Crystal record: Ba3HfTi2O9 (P-3m1)

This crystal was built from BaTiO3 (R3m) by replacing 33.3% of the Ti by Hf in an ordered pattern.

The geometry is from PBEsol (VASP, 520 eV cutoff) under symmetry constraints. Single-point runs followed with the hybrid HSE06 (VASP) and local-orbital PBE+U (SIESTA; U = 2.5 eV on Ti 3d).

Computing times, on virtual CPUs of a shared server
Method | k-points | One run
PBEsol (VASP) | 5×5×4 | not given
PBE+U (SIESTA) | 5×5×4 | 2 min on 4 CPUs
SCAN (VASP) | 5×5×4 | not given
HSE06 (VASP) | 3×3×2 | not given
One run is the wall time to compute the 15-atom cell from scratch, at fixed geometry with those k-points, plus any analysis of its bands, orbitals and charges, which differs between methods.

Property | Method and value
Band gap (eV) | PBEsol gives 2.11, HSE06 gives 3.58, PBE+U gives 2.41
Formation energy (eV/atom) | PBEsol gives −3.305
Volume per atom (Å³) | PBEsol gives 13.17
Harmonic-mean electron mass (m_e) | PBEsol gives 0.606, PBE+U gives 0.644
Harmonic-mean hole mass (m_e) | PBEsol gives 1.12

In PBEsol the gap is indirect; the valence edge is mainly O p; the conduction edge is mainly Ti d.

At 0 K, the machine-learned potential MACE-MPA-0+D3(BJ) finds it unstable, with imaginary vibration at the zone centre (down to 100i cm⁻¹). Its PBEsol energy of mixing from BaTiO3 and BaHfO3 in the R3m structure is +6 meV/atom.

data_Ba3HfTi2O9
_symmetry_space_group_name_H-M 'P-3m1'
_symmetry_Int_Tables_number 164
_cell_length_a 5.71
_cell_length_b 5.71
_cell_length_c 6.998
_cell_angle_alpha 90
_cell_angle_beta 90
_cell_angle_gamma 120
loop_
_atom_site_label
_atom_site_fract_x
_atom_site_fract_y
_atom_site_fract_z
O1 0.1709 0.3419 0.3275
O2 0 0.5 0
Hf1 0 0 0.5
Ti1 0.3333 0.6667 0.1632
Ba1 0 0 0
Ba2 0.6667 0.3333 0.3286

Hf has 6 O at 2.08 Å; Ti has 6 O at 1.98 to 2.01 Å.